Relaxed structures: Ru2Ir3Zn

Films of Ru2Ir3Zn with (110) faces were cut to different thicknesses. Each has the bulk's composition, and bare surfaces. The in-plane lattice was held at the bulk's, and all atoms relaxed.

The (110) surface of Ru2Ir3Zn (P4/mmm), 3.8 Å film, relaxed in r2SCAN:
12
Lattice="11.3217 0 0 0 3.8341 0 0 0 14.9083" pbc="T T F"
Zn 5.661 1.917 6.108
Ir 0 0 6.632
Ir 4.007 0 6.57
Ir 7.315 0 6.57
Ru 2.041 1.917 6.714
Ru 9.28 1.917 6.714
Ru 2.041 0 8.195
Ru 9.28 0 8.195
Ir 0 1.917 8.276
Ir 4.007 1.917 8.338
Ir 7.315 1.917 8.338
Zn 5.661 0 8.8

The (110) surface of Ru2Ir3Zn (P4/mmm), 5.7 Å film, relaxed in r2SCAN:
18
Lattice="11.3217 0 0 0 3.8341 0 0 0 16.8165" pbc="T T F"
Zn 5.661 1.917 6.317
Ir 0 0 6.625
Ir 3.87 0 6.581
Ir 7.452 0 6.581
Ru 1.881 1.917 6.594
Ru 9.441 1.917 6.594
Ru 1.951 0 8.408
Zn 5.661 0 8.408
Ru 9.371 0 8.408
Ir 0 1.917 8.408
Ir 3.69 1.917 8.408
Ir 7.632 1.917 8.408
Ir 0 0 10.192
Ir 3.87 0 10.236
Ir 7.452 0 10.236
Ru 1.881 1.917 10.223
Ru 9.441 1.917 10.223
Zn 5.661 1.917 10.5

The (110) surface of Ru2Ir3Zn (P4/mmm), 7.6 Å film, relaxed in r2SCAN:
24
Lattice="11.3217 0 0 0 3.8341 0 0 0 18.7248" pbc="T T F"
Zn 5.661 1.917 6.276
Ir 0 0 6.614
Ir 3.904 0 6.577
Ir 7.418 0 6.577
Ru 1.876 1.917 6.598
Ru 9.446 1.917 6.598
Ru 1.948 0 8.32
Ru 9.373 0 8.32
Ir 0 1.917 8.404
Ir 3.714 1.917 8.39
Ir 7.608 1.917 8.39
Zn 5.661 0 8.454
Ir 0 0 10.321
Ir 3.714 0 10.334
Ir 7.608 0 10.334
Zn 5.661 1.917 10.271
Ru 1.948 1.917 10.405
Ru 9.373 1.917 10.405
Ru 1.876 0 12.127
Ru 9.446 0 12.127
Ir 0 1.917 12.111
Ir 3.904 1.917 12.147
Ir 7.418 1.917 12.147
Zn 5.661 0 12.449
